Computed properties of LaCdGa (P63/mmc)

This crystal was derived from LaZnGa (P63/mmc) by replacing Zn by Cd.

r2SCAN: meta-GGA DFT (our DFT code), gave the structure
HSE06: hybrid DFT (our DFT code), relaxed for itself
PBEsol: plane-wave DFT (our DFT code), relaxed for itself

Computing times, on virtual CPUs of a shared AMD EPYC server
Method | k-points | One run
r2SCAN (our DFT code) | 10×10×5 | 48 s on 1 CPU
PBEsol (our DFT code) | 10×10×5 | 26 s on 1 CPU
OFR2 (VASP) | 10×10×5 | not given
r2SCAN+D3(BJ) (our DFT code) | 10×10×5 | 71 s on 2 CPUs
HISS (our DFT code) | 8×8×4 | 73 s on 6 CPUs
HSE06 (our DFT code) | 8×8×4 | 64 s on 6 CPUs
One run is the wall time to compute the 6-atom cell from scratch, at fixed geometry with those k-points, plus any analysis of its bands, orbitals and charges, which differs between methods.

A machine-learned potential finds that this structure, once disturbed, distorts and gains at least 22 meV per atom. HSE06 tends to make a metal's bands too wide and its moments too large, so a GGA is often nearer to measurement. The density of states is a broadened average over interpolated bands, and can be 20% or more from the value at the Fermi level itself.

The crystal is hexagonal (P63/mmc). Its primitive cell in JSON:
{"lattice_angstrom": [[4.7194, 0.0, 0.0], [-2.3597, 4.0871, 0.0], [0.0, 0.0, 7.9871]], "species": ["Cd", "Cd", "Ga", "Ga", "La", "La"], "fractional": [[0.3333, 0.6667, 0.25], [0.6667, 0.3333, 0.75], [0.3333, 0.6667, 0.75], [0.6667, 0.3333, 0.25], [0.0, 0.0, 0.0], [0.0, 0.0, 0.5]]}

Formation energy (eV/atom): r2SCAN gives −0.566, HSE06 gives −0.576, PBEsol gives −0.497
Volume per atom (Å³): r2SCAN gives 25.68, HSE06 gives 25.80, PBEsol gives 24.52
Bulk modulus (GPa): PBEsol gives 61
Density of states at E_F (states/eV per atom): r2SCAN gives 0.54, HSE06 gives 0.41, PBEsol gives 0.79
Shear modulus (GPa): PBEsol gives 36
Debye temperature from elasticity (K): PBEsol gives 254

It has no band gap in r2SCAN, and the states at the Fermi level are mainly La d and Ga p. It has none in HISS or HSE06 either.

At 0 K, PBEsol finds it unstable, with imaginary vibration at the zone centre (down to 118i cm⁻¹).